Relaxed structures: HgZn4Te5

In HgZn4Te5, every Hg atom was replaced by Cd or Pb. Each began in the structure of HgZn4Te5, and the atoms and the lattice relaxed within its symmetry.

HgZn4Te5 (Imm2), relaxed in r2SCAN (our DFT code):
{"group": "Imm2", "cell": {"a": 4.383, "b": 21.937, "c": 6.202}, "sites": [["Hg", "2a", 0, 0, 0.5036], ["Te", "2b", 0, 0.5, 0.7178], ["Te", "4d", 0, 0.1066, 0.7583], ["Te", "4d", 0, 0.2999, 0.7562], ["Zn", "4d", 0, 0.2027, 0.5006], ["Zn", "4d", 0, 0.3968, 0.4992]]}

HgZn4Te5 (Imm2), relaxed in PBEsol (our DFT code):
{"group": "Imm2", "cell": {"a": 4.352, "b": 21.751, "c": 6.147}, "sites": [["Hg", "2a", 0, 0, 0.4968], ["Te", "2b", 0, 0.5, 0.2815], ["Te", "4d", 0, 0.1064, 0.2417], ["Te", "4d", 0, 0.2999, 0.2436], ["Zn", "4d", 0, 0.2027, 0.4996], ["Zn", "4d", 0, 0.3967, 0.5009]]}

HgZn4Te5 (Imm2), relaxed in SG4 (VASP):
{"group": "Imm2", "cell": {"a": 4.352, "b": 21.744, "c": 6.145}, "sites": [["Hg", "2a", 0, 0, 0.4967], ["Te", "2b", 0, 0.5, 0.2819], ["Te", "4d", 0, 0.1065, 0.2417], ["Te", "4d", 0, 0.2999, 0.2433], ["Zn", "4d", 0, 0.2029, 0.4997], ["Zn", "4d", 0, 0.3967, 0.5011]]}

CdZn4Te5 (Imm2), relaxed in PBEsol (our DFT code):
{"group": "Imm2", "cell": {"a": 4.347, "b": 21.76, "c": 6.145}, "sites": [["Cd", "2a", 0, 0, 0.4978], ["Te", "2b", 0, 0.5, 0.28], ["Te", "4d", 0, 0.1062, 0.2424], ["Te", "4d", 0, 0.2999, 0.2438], ["Zn", "4d", 0, 0.2027, 0.4993], ["Zn", "4d", 0, 0.3967, 0.5007]]}

CdZn4Te5 (Imm2), relaxed in SG4 (VASP):
{"group": "Imm2", "cell": {"a": 4.346, "b": 21.756, "c": 6.143}, "sites": [["Cd", "2a", 0, 0, 0.4975], ["Te", "2b", 0, 0.5, 0.2808], ["Te", "4d", 0, 0.1064, 0.2423], ["Te", "4d", 0, 0.2999, 0.2434], ["Zn", "4d", 0, 0.2029, 0.4994], ["Zn", "4d", 0, 0.3966, 0.5008]]}

PbZn4Te5 (Imm2), relaxed in PBEsol (our DFT code):
{"group": "Imm2", "cell": {"a": 4.339, "b": 22.935, "c": 6.191}, "sites": [["Pb", "2a", 0, 0, 0.4935], ["Te", "2b", 0, 0.5, 0.338], ["Te", "4d", 0, 0.1183, 0.2347], ["Te", "4d", 0, 0.3003, 0.2332], ["Zn", "4d", 0, 0.2092, 0.4912], ["Zn", "4d", 0, 0.3903, 0.5001]]}

PbZn4Te5 (Imm2), relaxed in SG4 (VASP):
{"group": "Imm2", "cell": {"a": 4.335, "b": 22.94, "c": 6.178}, "sites": [["Pb", "2a", 0, 0, 0.492], ["Te", "2b", 0, 0.5, 0.3382], ["Te", "4d", 0, 0.1186, 0.2351], ["Te", "4d", 0, 0.3005, 0.2332], ["Zn", "4d", 0, 0.2096, 0.4916], ["Zn", "4d", 0, 0.3904, 0.5001]]}

PbZn4Te5 (Imm2), held on the lattice of HgZn4Te5, relaxed in r2SCAN (our DFT code):
{"group": "Imm2", "cell": {"a": 4.383, "b": 21.937, "c": 6.202}, "sites": [["Pb", "2a", 0, 0, 0.4972], ["Te", "2b", 0, 0.5, 0.3345], ["Te", "4d", 0, 0.1188, 0.2285], ["Te", "4d", 0, 0.3011, 0.2291], ["Zn", "4d", 0, 0.2094, 0.4971], ["Zn", "4d", 0, 0.3907, 0.5044]]}

PbZn4Te5 (Imm2), held on the lattice of HgZn4Te5, relaxed in PBEsol (our DFT code):
{"group": "Imm2", "cell": {"a": 4.352, "b": 21.751, "c": 6.147}, "sites": [["Pb", "2a", 0, 0, 0.4953], ["Te", "2b", 0, 0.5, 0.3335], ["Te", "4d", 0, 0.1191, 0.2286], ["Te", "4d", 0, 0.3013, 0.2289], ["Zn", "4d", 0, 0.2099, 0.4986], ["Zn", "4d", 0, 0.3909, 0.5045]]}

PbZn4Te5 (Imm2), held on the lattice of HgZn4Te5, relaxed in SG4 (VASP):
{"group": "Imm2", "cell": {"a": 4.352, "b": 21.743, "c": 6.145}, "sites": [["Pb", "2a", 0, 0, 0.4942], ["Te", "2b", 0, 0.5, 0.3334], ["Te", "4d", 0, 0.1195, 0.2289], ["Te", "4d", 0, 0.3016, 0.2282], ["Zn", "4d", 0, 0.2106, 0.4991], ["Zn", "4d", 0, 0.391, 0.505]]}
